Relaxed structures from a DFT study of Ga on Zr's site in ZrO2 (Pca21)

They can include metastable forms and reference structures, such as a clean host or a free molecule. Learned potentials proposed many of the starting structures, and made any amorphous part.

A periodic cell (GaO64Zr31, charge -1), relaxed in r2SCAN:
96
Lattice="10.5722 0 0 5.2861 -10.1442 0 5.2861 0 -10.1948" pbc="T T T"
Zr 13.36 -6.257 -10.189
Zr 18.699 -6.315 -10.184
Zr 8.044 -1.169 -10.188
Ga 10.836 -8.85 -10.068
O 20.004 -9.893 -9.04
O 14.65 -9.96 -8.922
O 17.304 -5.264 -8.912
O 12.018 -5.238 -8.902
O 9.379 -4.885 -8.902
O 14.656 -4.869 -8.902
O 6.747 -0.171 -8.882
O 12.015 -0.177 -8.92
O 11.301 -7.932 -8.358
O 16.58 -7.949 -8.376
O 13.945 -7.258 -8.374
O 6.016 -2.865 -8.388
O 11.307 -2.864 -8.384
O 8.653 -2.197 -8.382
O 13.941 -2.149 -8.355
O 8.642 -7.236 -8.335
Zr 18.373 -8.958 -7.684
Zr 10.42 -1.18 -7.659
Zr 5.147 -1.136 -7.708
Zr 13.062 -8.947 -7.644
Zr 10.431 -6.252 -7.633
Zr 15.712 -6.253 -7.648
Zr 7.775 -3.89 -7.647
Zr 13.072 -3.864 -7.637
O 14.446 -9.961 -6.384
O 9.166 -9.949 -6.411
O 6.501 -5.256 -6.358
O 11.794 -5.243 -6.357
O 9.141 -4.886 -6.352
O 14.437 -4.883 -6.355
O 6.51 -0.185 -6.361
O 11.811 -0.195 -6.373
O 7.239 -7.96 -5.842
O 12.516 -7.95 -5.814
O 9.876 -7.257 -5.803
O 15.156 -7.272 -5.835
O 7.224 -2.884 -5.826
O 12.513 -2.876 -5.816
O 4.588 -2.182 -5.835
O 9.874 -2.197 -5.85
Zr 10.738 -8.964 -5.098
Zr 16.034 -8.971 -5.119
Zr 8.088 -6.267 -5.087
Zr 13.391 -6.254 -5.088
Zr 5.445 -3.878 -5.088
Zr 10.735 -3.876 -5.076
Zr 8.103 -1.187 -5.103
Zr 13.395 -1.176 -5.112
O 14.658 -9.959 -3.854
O 9.353 -9.963 -3.832
O 6.724 -5.256 -3.807
O 12.01 -5.263 -3.812
O 9.369 -4.906 -3.811
O 14.661 -4.907 -3.797
O 6.718 -0.199 -3.817
O 12.005 -0.201 -3.794
O 11.261 -7.959 -3.279
O 5.993 -7.943 -3.322
O 8.619 -7.273 -3.256
O 13.92 -7.272 -3.273
O 5.995 -2.877 -3.274
O 11.278 -2.888 -3.259
O 3.352 -2.211 -3.297
O 8.654 -2.228 -3.325
Zr 13.047 -8.975 -2.55
Zr 7.772 -3.887 -2.551
Zr 5.103 -1.188 -2.552
Zr 7.708 -8.952 -2.508
Zr 5.126 -6.307 -2.502
Zr 10.406 -6.269 -2.545
Zr 13.053 -3.898 -2.545
Zr 10.402 -1.152 -2.509
O 14.265 -10.124 -1.396
O 9.081 -9.979 -1.272
O 6.485 -5.253 -1.256
O 11.786 -5.27 -1.266
O 9.132 -4.9 -1.263
O 6.412 -0.176 -1.262
O 3.852 -4.933 -1.25
O 1.094 -0.089 -1.197
O 12.491 -7.967 -0.724
O 7.198 -7.927 -0.707
O 4.577 -7.379 -0.705
O 9.851 -7.27 -0.728
O 1.924 -2.864 -0.748
O 7.207 -2.875 -0.743
O 4.548 -2.209 -0.737
O 9.853 -2.236 -0.724
Zr 10.715 -8.956 -0.002
Zr 5.442 -3.88 -0.003
Zr 10.741 -3.901 -0.006
Zr 8.089 -1.177 -0.017

A periodic cell (GaO64Zr31, charge +1), relaxed in r2SCAN:
96
Lattice="10.5722 0 0 5.2861 -10.1442 0 5.2861 0 -10.1948" pbc="T T T"
Zr 13.401 -6.122 -10.154
Zr 10.714 -3.892 -10.185
Zr 15.996 -3.837 -10.179
Zr 18.514 -6.204 -10.096
Ga 10.791 -9.222 -9.929
O 19.951 -9.973 -8.954
O 14.647 -9.947 -8.932
O 11.979 -5.248 -8.893
O 17.253 -5.216 -8.87
O 9.332 -4.882 -8.9
O 14.626 -4.861 -8.894
O 6.725 -0.224 -8.875
O 11.994 -0.156 -8.918
O 8.695 -7.293 -8.472
O 11.293 -8 -8.366
O 16.601 -7.884 -8.445
O 13.925 -7.257 -8.403
O 11.275 -2.868 -8.391
O 8.638 -2.179 -8.379
O 5.988 -2.877 -8.342
O 13.907 -2.176 -8.347
Zr 18.359 -8.959 -7.677
Zr 10.406 -1.179 -7.652
Zr 13.052 -8.939 -7.632
Zr 10.421 -6.286 -7.648
Zr 15.674 -6.253 -7.615
Zr 7.781 -3.852 -7.604
Zr 13.028 -3.86 -7.612
Zr 5.117 -1.196 -7.622
O 9.134 -9.96 -6.38
O 14.433 -9.963 -6.379
O 9.128 -4.906 -6.351
O 11.792 -0.191 -6.376
O 11.766 -5.259 -6.337
O 6.482 -5.248 -6.349
O 14.405 -4.888 -6.344
O 6.496 -0.182 -6.347
O 7.205 -7.935 -5.919
O 9.844 -7.286 -5.856
O 12.504 -7.945 -5.81
O 15.123 -7.274 -5.844
O 7.209 -2.869 -5.807
O 12.483 -2.879 -5.81
O 4.556 -2.191 -5.813
O 9.849 -2.209 -5.844
Zr 10.728 -8.961 -5.098
Zr 16.019 -8.967 -5.134
Zr 8.082 -6.281 -5.107
Zr 13.364 -6.255 -5.065
Zr 5.436 -3.877 -5.098
Zr 10.717 -3.882 -5.064
Zr 8.094 -1.169 -5.093
Zr 13.366 -1.189 -5.106
O 9.335 -9.965 -3.826
O 14.651 -9.948 -3.838
O 12.007 -5.261 -3.777
O 6.714 -5.247 -3.817
O 9.347 -4.902 -3.802
O 14.653 -4.875 -3.797
O 6.703 -0.193 -3.81
O 11.984 -0.206 -3.808
O 6.068 -7.917 -3.421
O 11.29 -7.933 -3.287
O 8.651 -7.299 -3.313
O 5.994 -2.872 -3.28
O 3.336 -2.207 -3.273
O 8.656 -2.185 -3.284
O 14.003 -7.281 -3.234
O 11.284 -2.887 -3.228
Zr 7.742 -9.002 -2.608
Zr 13.06 -8.969 -2.559
Zr 10.385 -6.265 -2.55
Zr 5.215 -6.245 -2.633
Zr 7.763 -3.85 -2.55
Zr 5.109 -1.188 -2.559
Zr 13.05 -3.9 -2.517
Zr 10.398 -1.142 -2.511
O 9.091 -9.951 -1.273
O 14.337 -10.015 -1.313
O 6.497 -5.205 -1.275
O 6.436 -0.161 -1.261
O 11.725 -5.254 -1.225
O 3.863 -5.147 -1.236
O 9.139 -4.841 -1.25
O 1.179 -0.102 -1.197
O 7.035 -7.741 -0.877
O 5.533 -7.622 -0.804
O 9.726 -7.302 -0.761
O 4.532 -2.246 -0.77
O 12.563 -7.919 -0.743
O 1.945 -2.908 -0.7
O 7.202 -2.861 -0.731
O 9.864 -2.167 -0.702
Zr 10.718 -8.946 -0.008
Zr 2.795 -1.179 -0.005
Zr 8.062 -1.168 -0.009

A periodic cell (GaO64Zr31, atomic moments summing to 0.9 μB), relaxed in r2SCAN:
96
Lattice="10.5722 0 0 5.2861 -10.1442 0 5.2861 0 -10.1948" pbc="T T T"
Zr 16.006 -8.96 -10.189
Zr 13.368 -6.224 -10.173
Zr 8.059 -1.178 -10.188
Zr 18.643 -6.242 -10.138
Ga 10.886 -8.987 -9.996
O 20.009 -9.916 -9.03
O 14.665 -9.959 -8.924
O 12.018 -5.238 -8.895
O 17.301 -5.245 -8.9
O 9.378 -4.889 -8.907
O 14.652 -4.876 -8.902
O 6.755 -0.175 -8.879
O 12.021 -0.165 -8.924
O 11.289 -7.949 -8.351
O 16.591 -7.931 -8.39
O 13.94 -7.258 -8.376
O 6.016 -2.862 -8.386
O 11.305 -2.861 -8.397
O 8.655 -2.194 -8.383
O 13.939 -2.156 -8.359
O 8.646 -7.232 -8.348
Zr 18.379 -8.951 -7.685
Zr 10.426 -1.181 -7.657
Zr 5.143 -1.15 -7.688
Zr 13.069 -8.943 -7.633
Zr 10.433 -6.258 -7.626
Zr 15.704 -6.256 -7.634
Zr 7.782 -3.873 -7.627
Zr 13.064 -3.859 -7.629
O 14.45 -9.959 -6.384
O 9.163 -9.948 -6.407
O 6.495 -5.252 -6.357
O 9.14 -4.889 -6.351
O 14.427 -4.882 -6.353
O 6.511 -0.184 -6.36
O 11.812 -0.19 -6.375
O 11.79 -5.245 -6.345
O 7.23 -7.956 -5.854
O 9.868 -2.2 -5.856
O 12.513 -7.952 -5.805
O 9.871 -7.259 -5.801
O 15.146 -7.269 -5.833
O 7.219 -2.878 -5.825
O 12.502 -2.872 -5.818
O 4.575 -2.179 -5.837
Zr 10.732 -8.968 -5.098
Zr 16.03 -8.971 -5.124
Zr 8.087 -6.271 -5.092
Zr 13.378 -6.251 -5.084
Zr 5.442 -3.866 -5.104
Zr 10.726 -3.875 -5.069
Zr 8.104 -1.182 -5.108
Zr 13.387 -1.175 -5.113
O 14.65 -9.953 -3.856
O 9.338 -9.956 -3.825
O 6.713 -5.253 -3.813
O 12.005 -5.265 -3.799
O 9.36 -4.91 -3.807
O 14.655 -4.891 -3.81
O 6.709 -0.204 -3.819
O 11.998 -0.197 -3.797
O 11.271 -7.959 -3.274
O 6.005 -7.935 -3.337
O 8.616 -7.276 -3.256
O 13.947 -7.264 -3.253
O 5.991 -2.877 -3.278
O 11.28 -2.891 -3.252
O 3.346 -2.213 -3.296
O 8.655 -2.227 -3.329
Zr 13.056 -8.981 -2.571
Zr 5.154 -6.265 -2.59
Zr 7.769 -3.877 -2.557
Zr 5.098 -1.187 -2.556
Zr 7.706 -8.962 -2.525
Zr 10.399 -6.273 -2.545
Zr 13.047 -3.898 -2.538
Zr 10.397 -1.149 -2.512
O 14.264 -10.122 -1.393
O 9.07 -9.967 -1.263
O 6.47 -5.273 -1.256
O 3.858 -4.992 -1.253
O 9.125 -4.892 -1.257
O 6.411 -0.157 -1.267
O 11.769 -5.27 -1.246
O 1.108 -0.11 -1.199
O 7.113 -7.898 -0.694
O 12.582 -7.941 -0.724
O 4.645 -7.523 -0.718
O 9.829 -7.288 -0.729
O 1.932 -2.88 -0.738
O 7.204 -2.878 -0.75
O 4.548 -2.218 -0.75
O 9.852 -2.226 -0.727
Zr 5.445 -3.882 -0.001
Zr 10.728 -3.883 0
Zr 8.085 -1.177 -0.016

A periodic cell (GaO64Zr31, charge -3), relaxed in r2SCAN:
96
Lattice="10.5722 0 0 5.2861 -10.1442 0 5.2861 0 -10.1948" pbc="T T T"
Ga 10.668 -8.832 -10.171
Zr 16.024 -3.897 -10.19
Zr 13.359 -1.179 -10.192
O 14.616 -9.957 -8.934
O 19.773 -10.041 -8.853
O 11.974 -5.275 -8.928
O 17.265 -5.283 -8.909
O 9.331 -4.866 -8.93
O 14.637 -4.902 -8.919
O 11.92 -0.217 -8.945
O 6.748 -0.294 -8.836
O 16.563 -7.976 -8.357
O 8.633 -7.256 -8.363
O 13.936 -7.285 -8.391
O 11.281 -2.898 -8.371
O 13.935 -2.276 -8.381
O 5.977 -2.913 -8.342
O 8.655 -2.222 -8.346
O 11.319 -7.936 -8.123
Zr 13.008 -8.985 -7.661
Zr 18.341 -8.992 -7.695
Zr 15.687 -6.27 -7.666
Zr 7.747 -3.897 -7.664
Zr 13.044 -3.916 -7.657
Zr 5.113 -1.153 -7.691
Zr 10.385 -1.19 -7.686
Zr 10.388 -6.263 -7.645
O 14.443 -9.97 -6.39
O 6.488 -5.268 -6.366
O 11.783 -5.273 -6.356
O 9.133 -4.88 -6.364
O 14.428 -4.894 -6.377
O 11.807 -0.208 -6.416
O 9.158 -9.932 -6.341
O 6.491 -0.199 -6.334
O 7.23 -7.962 -5.835
O 15.151 -7.26 -5.831
O 9.878 -7.236 -5.778
O 7.222 -2.888 -5.818
O 12.512 -2.894 -5.811
O 4.575 -2.188 -5.83
O 9.877 -2.19 -5.829
O 12.554 -8.007 -5.707
Zr 10.731 -8.957 -5.094
Zr 16.03 -8.976 -5.139
Zr 8.086 -6.274 -5.092
Zr 13.381 -6.266 -5.089
Zr 5.441 -3.883 -5.108
Zr 10.729 -3.882 -5.093
Zr 8.098 -1.184 -5.106
Zr 13.382 -1.178 -5.108
O 14.642 -9.938 -3.856
O 11.971 -0.166 -3.901
O 9.349 -9.969 -3.815
O 11.992 -5.261 -3.819
O 6.731 -5.233 -3.831
O 9.36 -4.889 -3.825
O 14.636 -4.884 -3.837
O 6.707 -0.208 -3.809
O 5.987 -7.937 -3.32
O 8.652 -7.273 -3.299
O 13.905 -7.247 -3.256
O 5.979 -2.874 -3.279
O 11.259 -2.882 -3.26
O 3.34 -2.19 -3.285
O 8.646 -2.221 -3.334
O 11.258 -7.973 -3.242
Zr 13.049 -8.98 -2.555
Zr 10.4 -6.262 -2.559
Zr 7.766 -3.877 -2.561
Zr 7.723 -8.981 -2.527
Zr 5.116 -6.262 -2.534
Zr 13.035 -3.869 -2.549
Zr 5.113 -1.17 -2.543
Zr 10.412 -1.144 -2.513
O 1.433 -0.424 -1.428
O 8.971 -0.017 -1.408
O 9.187 -9.896 -1.269
O 11.799 -5.276 -1.285
O 6.507 -5.218 -1.289
O 9.146 -4.875 -1.288
O 3.86 -4.762 -1.297
O 6.445 -0.17 -1.272
O 7.329 -7.876 -0.837
O 12.542 -7.987 -0.7
O 9.93 -7.206 -0.706
O 4.555 -7.039 -0.75
O 1.953 -2.955 -0.653
O 7.203 -2.875 -0.745
O 4.578 -2.155 -0.71
O 9.878 -2.216 -0.711
Zr 10.714 -8.952 -0.017
Zr 8.085 -6.26 -0.024
Zr 13.399 -6.245 -0.033
Zr 5.43 -3.882 -0.022
Zr 2.77 -1.155 -0.022

A periodic cell (GaO64Zr31, charge -2, atomic moments summing to 0.8 μB), relaxed in r2SCAN:
96
Lattice="10.5722 0 0 5.2861 -10.1442 0 5.2861 0 -10.1948" pbc="T T T"
Ga 10.755 -8.793 -10.046
O 14.624 -9.957 -8.935
O 19.883 -9.935 -8.946
O 11.988 -5.261 -8.916
O 17.272 -5.273 -8.911
O 9.343 -4.867 -8.918
O 14.635 -4.888 -8.916
O 6.71 -0.198 -8.907
O 11.962 -0.204 -8.943
O 16.563 -7.965 -8.368
O 13.929 -7.27 -8.376
O 5.987 -2.883 -8.368
O 11.28 -2.891 -8.376
O 8.634 -2.196 -8.355
O 13.929 -2.199 -8.373
O 11.292 -7.928 -8.276
O 8.627 -7.239 -8.343
Zr 13.034 -8.974 -7.66
Zr 18.347 -8.981 -7.694
Zr 15.691 -6.261 -7.657
Zr 7.75 -3.887 -7.657
Zr 13.052 -3.887 -7.656
Zr 10.394 -1.186 -7.681
Zr 5.12 -1.14 -7.703
Zr 10.396 -6.236 -7.639
O 14.442 -9.966 -6.392
O 9.158 -9.943 -6.377
O 6.489 -5.264 -6.362
O 11.784 -5.256 -6.358
O 9.132 -4.88 -6.359
O 14.423 -4.888 -6.369
O 6.502 -0.194 -6.364
O 11.804 -0.201 -6.409
O 7.231 -7.963 -5.836
O 12.525 -7.974 -5.784
O 15.151 -7.264 -5.828
O 9.877 -7.246 -5.794
O 7.219 -2.891 -5.818
O 12.509 -2.888 -5.818
O 4.58 -2.187 -5.836
O 9.875 -2.191 -5.835
Zr 10.734 -8.964 -5.1
Zr 16.032 -8.976 -5.135
Zr 8.084 -6.273 -5.089
Zr 13.382 -6.262 -5.091
Zr 5.439 -3.885 -5.1
Zr 10.729 -3.88 -5.084
Zr 8.1 -1.19 -5.112
Zr 13.386 -1.18 -5.119
O 14.643 -9.952 -3.86
O 11.983 -0.179 -3.876
O 9.346 -9.971 -3.829
O 6.721 -5.254 -3.816
O 11.999 -5.264 -3.818
O 9.359 -4.9 -3.82
O 14.647 -4.899 -3.817
O 6.711 -0.206 -3.824
O 5.985 -7.955 -3.305
O 11.263 -7.971 -3.265
O 8.628 -7.277 -3.266
O 13.91 -7.263 -3.26
O 5.983 -2.882 -3.276
O 11.272 -2.888 -3.258
O 3.343 -2.203 -3.292
O 8.643 -2.22 -3.32
Zr 13.058 -8.989 -2.556
Zr 10.397 -6.273 -2.557
Zr 7.766 -3.885 -2.555
Zr 5.111 -1.18 -2.555
Zr 7.715 -8.99 -2.519
Zr 5.119 -6.291 -2.519
Zr 13.044 -3.891 -2.544
Zr 10.413 -1.148 -2.525
O 14.335 -10.08 -1.373
O 1.329 -0.325 -1.353
O 9.171 -9.927 -1.275
O 6.497 -5.25 -1.27
O 11.786 -5.285 -1.276
O 3.853 -4.868 -1.274
O 9.134 -4.894 -1.278
O 6.466 -0.187 -1.278
O 7.22 -7.954 -0.734
O 12.512 -7.979 -0.712
O 4.572 -7.213 -0.694
O 9.873 -7.248 -0.718
O 1.949 -2.938 -0.687
O 7.207 -2.878 -0.737
O 4.562 -2.187 -0.734
O 9.864 -2.223 -0.725
Zr 10.722 -8.964 -0.019
Zr 8.071 -6.275 -0.012
Zr 13.393 -6.276 -0.008
Zr 5.437 -3.883 -0.014
Zr 10.736 -3.905 -0.005
Zr 2.764 -1.157 -0.027
Zr 8.097 -1.165 -0.022

A periodic cell (GaO128Zr63, charge -1), relaxed in r2SCAN:
192
Lattice="0 10.1442 10.1948 0 10.1442 -10.1948 -10.5722 10.1442 0" pbc="T T T"
O -1.152 10.392 -9.042
O -3.859 15.02 -8.922
O -6.505 15.4 -8.916
O -9.116 20.108 -8.879
O -7.224 18.095 -8.367
O -1.947 13.052 -8.332
Zr -0.15 9.01 -7.712
Zr -2.787 11.327 -7.682
Zr -5.45 14.029 -7.649
Zr -8.098 16.403 -7.642
O -1.416 10.335 -6.415
O -4.076 15.025 -6.371
O -6.722 15.394 -6.364
O -9.357 20.098 -6.36
O -0.707 7.958 -5.832
O -3.346 12.324 -5.827
O -5.996 13.022 -5.814
O -0.705 13.03 -5.807
O -8.64 17.396 -5.813
O -3.365 17.407 -5.838
O -6.004 18.093 -5.825
O -8.64 22.481 -5.814
Zr -2.47 8.959 -5.126
Zr -5.123 11.317 -5.103
Zr -7.781 14.026 -5.088
Zr -2.486 14.023 -5.103
Zr -10.427 16.404 -5.089
Zr -5.129 16.396 -5.103
Zr -7.779 19.1 -5.103
Zr -10.41 21.47 -5.109
O -1.213 5.239 -3.799
O -3.859 9.946 -3.825
O -6.501 10.327 -3.814
O -1.225 10.325 -3.842
O -9.146 15.026 -3.808
O -3.862 15.027 -3.822
O -6.505 15.397 -3.818
O -1.217 15.386 -3.815
O -9.156 20.098 -3.817
O -3.87 20.09 -3.823
O -6.516 20.474 -3.818
O -9.153 25.172 -3.811
O -1.939 7.939 -3.29
O -4.583 12.331 -3.278
O -7.236 13.022 -3.257
O -1.943 13.017 -3.272
O -9.872 17.406 -3.27
O -4.591 17.402 -3.278
O -7.238 18.091 -3.277
O -1.931 18.064 -3.326
O -9.879 22.47 -3.27
O -7.241 23.172 -3.271
Zr -0.174 8.955 -2.562
Zr -2.817 11.322 -2.562
Zr -5.46 14.025 -2.552
Zr -0.172 14.027 -2.55
Zr -8.103 16.391 -2.551
Zr -2.806 16.404 -2.559
Zr -5.468 19.099 -2.553
Zr -8.105 21.471 -2.552
Zr -0.169 3.831 -2.504
Zr -2.802 6.238 -2.545
Zr -5.461 8.949 -2.549
Zr -8.143 11.337 -2.501
O -1.597 20.317 -1.395
O -1.436 5.205 -1.251
O -4.089 9.959 -1.273
O -6.745 10.316 -1.265
O -1.443 10.32 -1.284
O -9.371 15.032 -1.259
O -4.084 15.02 -1.269
O -6.724 15.396 -1.268
O -1.443 15.389 -1.27
O -9.382 20.099 -1.268
O -4.16 20.111 -1.266
O -6.757 20.468 -1.265
O -9.367 25.178 -1.264
O -0.714 2.763 -0.703
O -3.355 7.258 -0.732
O -0.726 7.935 -0.742
O -6.004 7.952 -0.72
O -3.357 12.329 -0.729
O -8.656 12.357 -0.7
O -6.002 13.014 -0.728
O -0.718 13.023 -0.723
O -8.652 17.405 -0.726
O -3.372 17.406 -0.746
O -6.019 18.085 -0.726
O -0.732 18.059 -0.727
O -8.653 22.482 -0.726
O -3.382 22.466 -0.726
O -6.016 23.17 -0.735
O -8.656 27.578 -0.743
Zr -2.46 3.83 0.009
Zr -5.129 6.252 -0.011
Zr -7.806 8.981 0.011
Zr -2.492 8.954 -0.009
Zr -5.133 11.327 -0.001
Zr -7.779 14.027 0.007
Zr -2.494 14.029 -0.005
Zr -10.419 16.394 0.002
Zr -5.13 16.397 -0.01
Zr -7.784 19.095 -0.003
Zr -2.496 19.117 -0.021
Zr -10.421 21.473 -0.007
Zr -5.153 21.474 -0.006
Zr -7.777 24.181 -0.005
Zr -10.42 26.549 -0.002
Ga -10.313 11.439 0.127
O -1.206 5.253 1.288
O -3.86 9.955 1.276
O -6.494 10.333 1.283
O -1.223 10.327 1.264
O -9.141 15.038 1.289
O -3.854 15.042 1.28
O -6.495 15.413 1.288
O -1.222 15.414 1.285
O -9.153 20.104 1.282
O -3.857 20.111 1.272
O -6.508 20.467 1.283
O -9.148 25.173 1.287
O -4.578 7.257 1.818
O -1.934 7.944 1.807
O -9.857 12.346 1.839
O -4.577 12.343 1.815
O -7.214 13.035 1.832
O -1.938 13.027 1.819
O -9.86 17.415 1.818
O -4.569 17.419 1.815
O -7.222 18.099 1.829
O -1.929 18.139 1.836
O -9.869 22.479 1.822
O -4.58 22.479 1.823
O -7.219 23.161 1.814
O -9.859 27.562 1.813
Zr -2.805 6.242 2.536
Zr -5.45 8.952 2.541
Zr -0.17 8.96 2.539
Zr -8.087 11.333 2.548
Zr -2.811 11.328 2.541
Zr -5.445 14.041 2.547
Zr -0.167 14.033 2.547
Zr -2.799 16.422 2.546
Zr -5.445 19.106 2.548
Zr -8.094 21.473 2.545
Zr -0.153 3.885 2.556
Zr -8.092 16.406 2.555
O -1.438 5.261 3.837
O -4.077 9.96 3.821
O -6.715 10.326 3.831
O -1.431 10.326 3.806
O -9.361 15.04 3.84
O -4.071 15.038 3.827
O -6.715 15.406 3.832
O -1.435 15.404 3.835
O -9.357 20.096 3.835
O -4.061 20.098 3.817
O -6.712 20.477 3.828
O -9.372 25.175 3.835
O -0.714 7.949 4.346
O -3.36 12.336 4.367
O -6.002 13.026 4.37
O -0.72 13.015 4.359
O -8.639 17.411 4.384
O -3.357 17.41 4.369
O -5.996 18.1 4.373
O -8.641 22.48 4.357
Zr -2.48 8.954 5.089
Zr -5.133 11.325 5.093
Zr -7.772 14.038 5.099
Zr -2.481 14.028 5.102
Zr -10.423 16.416 5.113
Zr -5.126 16.402 5.098
Zr -7.768 19.116 5.108
Zr -10.417 21.465 5.088
O -1.215 10.329 6.34
O -3.861 15.03 6.373
O -6.507 15.401 6.375
O -9.146 20.093 6.41
O -4.607 12.337 6.908
O -1.947 13.016 6.919
O -9.876 17.41 6.93
O -4.58 17.397 6.928
O -7.22 18.089 6.914
O -9.865 22.488 6.881
Zr -2.821 11.313 7.643
Zr -5.455 14.033 7.641
Zr -8.109 16.409 7.643
Zr -0.179 9.003 7.689
O -4.082 15.023 8.919
O -6.728 15.406 8.926
O -9.469 20.198 8.995

A periodic cell (GaO128Zr63, charge +1), relaxed in r2SCAN:
192
Lattice="0 10.1442 10.1948 0 10.1442 -10.1948 -10.5722 10.1442 0" pbc="T T T"
O -1.182 10.307 -8.95
O -3.89 15.072 -8.876
O -6.506 15.402 -8.905
O -9.127 20.054 -8.871
O -1.879 13.001 -8.444
O -7.213 18.087 -8.386
Zr -2.779 11.327 -7.659
Zr -0.154 8.925 -7.625
Zr -5.463 14.034 -7.631
Zr -8.088 16.395 -7.646
O -1.428 10.318 -6.38
O -4.08 15.038 -6.354
O -6.724 15.391 -6.354
O -9.352 20.099 -6.349
O -3.358 12.342 -5.857
O -0.713 7.952 -5.808
O -5.998 13.015 -5.836
O -0.722 13.005 -5.846
O -8.64 17.412 -5.826
O -3.353 17.409 -5.802
O -6 18.094 -5.822
O -8.638 22.488 -5.817
Zr -2.487 8.957 -5.098
Zr -5.118 11.325 -5.108
Zr -7.769 14.004 -5.104
Zr -2.49 14.03 -5.099
Zr -10.403 16.408 -5.112
Zr -5.135 16.401 -5.085
Zr -7.767 19.112 -5.099
Zr -10.411 21.465 -5.101
O -1.187 5.271 -3.798
O -3.865 9.955 -3.819
O -6.509 10.327 -3.829
O -1.222 10.321 -3.824
O -9.133 15.039 -3.824
O -3.865 15.024 -3.812
O -6.508 15.393 -3.807
O -1.22 15.388 -3.814
O -9.147 20.101 -3.812
O -3.854 20.093 -3.817
O -6.497 20.484 -3.816
O -9.146 25.172 -3.813
O -1.94 7.933 -3.273
O -4.574 12.336 -3.288
O -7.206 12.999 -3.301
O -1.936 13.01 -3.286
O -9.849 17.413 -3.284
O -4.584 17.404 -3.261
O -7.215 18.114 -3.268
O -1.921 18.086 -3.284
O -9.866 22.478 -3.279
O -7.214 23.172 -3.266
Zr -0.056 3.897 -2.637
Zr -5.445 8.952 -2.564
Zr -0.169 8.954 -2.561
Zr -8.105 11.286 -2.605
Zr -5.459 14.023 -2.556
Zr -2.804 16.399 -2.559
Zr -8.094 21.472 -2.552
Zr -2.779 6.233 -2.51
Zr -2.811 11.327 -2.549
Zr -0.166 14.024 -2.548
Zr -8.085 16.433 -2.549
Zr -5.442 19.118 -2.547
O -4.088 9.951 -1.266
O -6.746 10.348 -1.276
O -1.441 10.307 -1.271
O -4.082 15.011 -1.258
O -9.346 15.084 -1.279
O -6.687 15.442 -1.262
O -1.437 15.395 -1.266
O -9.372 20.094 -1.268
O -4.096 20.132 -1.263
O -1.5 20.393 -1.317
O -6.724 20.483 -1.268
O -9.365 25.171 -1.266
O -1.407 4.987 -1.237
O -8.832 12.557 -0.873
O -0.745 7.878 -0.771
O -10.324 12.659 -0.804
O -6.138 12.982 -0.751
O -3.331 7.224 -0.696
O -5.989 7.976 -0.731
O -3.403 12.349 -0.739
O -0.734 13.007 -0.736
O -8.634 17.416 -0.709
O -3.35 17.405 -0.74
O -5.989 18.114 -0.713
O -0.706 18.081 -0.706
O -8.639 22.481 -0.727
O -3.22 22.497 -0.727
O -5.963 23.175 -0.725
O -8.646 27.566 -0.733
Zr -5.16 6.288 0.012
Zr -7.77 8.962 -0.007
Zr -2.495 8.958 -0.001
Zr -5.141 11.327 -0.002
Zr -2.491 14.032 0
Zr -7.723 14.166 0.039
Zr -10.416 16.392 0.016
Zr -5.096 16.425 -0.008
Zr -7.762 19.11 -0.002
Zr -2.481 19.106 -0.01
Zr -10.413 21.471 -0.007
Zr -5.109 21.48 -0.001
Zr -7.767 24.175 -0.006
Zr -10.415 26.532 0.001
Zr -2.618 3.94 0.105
Ga -10.338 11.057 0.267
O -1.232 5.256 1.292
O -3.867 9.966 1.273
O -6.511 10.338 1.281
O -1.218 10.321 1.266
O -9.151 15.035 1.296
O -3.861 15.035 1.293
O -6.501 15.433 1.287
O -1.219 15.397 1.284
O -9.141 20.101 1.275
O -3.836 20.122 1.285
O -6.472 20.483 1.272
O -9.139 25.161 1.279
O -4.573 7.285 1.833
O -1.931 7.961 1.817
O -9.844 12.284 1.831
O -4.583 12.345 1.813
O -7.219 13.046 1.806
O -1.934 13.018 1.817
O -9.864 17.409 1.817
O -4.563 17.417 1.819
O -7.222 18.116 1.849
O -1.931 18.101 1.845
O -9.864 22.473 1.815
O -4.52 22.535 1.777
O -7.202 23.158 1.809
O -9.867 27.521 1.842
Zr -0.142 3.851 2.546
Zr -0.159 8.965 2.541
Zr -2.806 11.328 2.542
Zr -0.158 14.026 2.544
Zr -5.434 19.107 2.546
Zr -8.081 21.467 2.53
Zr -2.794 6.292 2.588
Zr -5.454 8.969 2.554
Zr -8.081 11.349 2.566
Zr -5.439 14.037 2.564
Zr -8.095 16.423 2.577
Zr -2.798 16.4 2.557
O -1.432 5.241 3.836
O -4.065 9.963 3.828
O -6.707 10.331 3.837
O -1.421 10.327 3.812
O -9.361 15.03 3.837
O -6.709 15.405 3.834
O -1.427 15.397 3.843
O -9.341 20.082 3.827
O -4.063 20.105 3.825
O -6.701 20.472 3.82
O -9.358 25.168 3.831
O -4.063 15.024 3.852
O -0.715 7.937 4.347
O -8.629 22.472 4.319
O -3.34 12.338 4.379
O -5.996 13.02 4.368
O -0.708 13.023 4.365
O -8.639 17.4 4.387
O -3.353 17.407 4.375
O -5.985 18.094 4.381
Zr -2.465 8.963 5.102
Zr -5.115 11.329 5.104
Zr -7.766 14.04 5.103
Zr -2.465 14.022 5.119
Zr -10.422 16.399 5.112
Zr -5.11 16.4 5.113
Zr -7.753 19.095 5.083
Zr -10.404 21.463 5.06
O -1.193 10.325 6.359
O -3.826 15.028 6.41
O -6.492 15.401 6.381
O -9.14 20.076 6.389
O -9.785 22.507 6.784
O -4.55 12.35 6.919
O -9.871 17.408 6.934
O -4.551 17.394 6.947
O -7.206 18.091 6.917
O -1.839 13.005 6.958
Zr -2.771 11.311 7.636
Zr -5.445 14.032 7.646
Zr -8.105 16.404 7.642
Zr -0.163 8.984 7.691
O -6.73 15.411 8.934
O -4.108 15.048 8.96
O -9.383 20.196 8.996
